Relaxed structures: LuTaO4

In LuTaO4, every O atom was replaced by S or Se. Each began in the structure of LuTaO4, and the atoms and the lattice relaxed within its symmetry.

LuTaO4 (P2/c), relaxed in GAM (VASP) (doubtful: it relaxed to a cell whose proportions differ from the given one's by over 8%):
{"group": "P2/c", "cell": {"a": 5.04, "b": 5.834, "c": 5.289, "beta": 93.05}, "sites": [["Lu", "2e", 0, 0.1995, 0.75], ["O", "4g", 0.2454, 0.1158, 0.1053], ["O", "4g", 0.286, 0.404, 0.5413], ["Ta", "2f", 0.5, 0.3181, 0.25]]}

LuTaS4 (P2/c), relaxed in r2SCAN (VASP):
{"group": "P2/c", "cell": {"a": 6.166, "b": 6.597, "c": 6.417, "beta": 102.77}, "sites": [["Lu", "2e", 0, 0.2446, 0.75], ["S", "4g", 0.2362, 0.0796, 0.1173], ["S", "4g", 0.2597, 0.4301, 0.4937], ["Ta", "2f", 0.5, 0.323, 0.25]]}

LuTaS4 (P2/c), relaxed in PBEsol (VASP):
{"group": "P2/c", "cell": {"a": 6.119, "b": 6.487, "c": 6.372, "beta": 103.7}, "sites": [["Lu", "2e", 0, 0.2445, 0.75], ["S", "4g", 0.2324, 0.0752, 0.1235], ["S", "4g", 0.2564, 0.431, 0.4898], ["Ta", "2f", 0.5, 0.325, 0.25]]}

LuTaSe4 (P2/c), relaxed in r2SCAN (VASP):
{"group": "P2/c", "cell": {"a": 6.473, "b": 6.946, "c": 6.726, "beta": 103.14}, "sites": [["Lu", "2e", 0, 0.2448, 0.75], ["Se", "4g", 0.2349, 0.0786, 0.1175], ["Se", "4g", 0.2585, 0.4299, 0.4938], ["Ta", "2f", 0.5, 0.3241, 0.25]]}

LuTaSe4 (P2/c), relaxed in PBEsol (VASP):
{"group": "P2/c", "cell": {"a": 6.429, "b": 6.821, "c": 6.678, "beta": 104.22}, "sites": [["Lu", "2e", 0, 0.2461, 0.75], ["Se", "4g", 0.2307, 0.0735, 0.1248], ["Se", "4g", 0.2552, 0.4302, 0.4895], ["Ta", "2f", 0.5, 0.3255, 0.25]]}
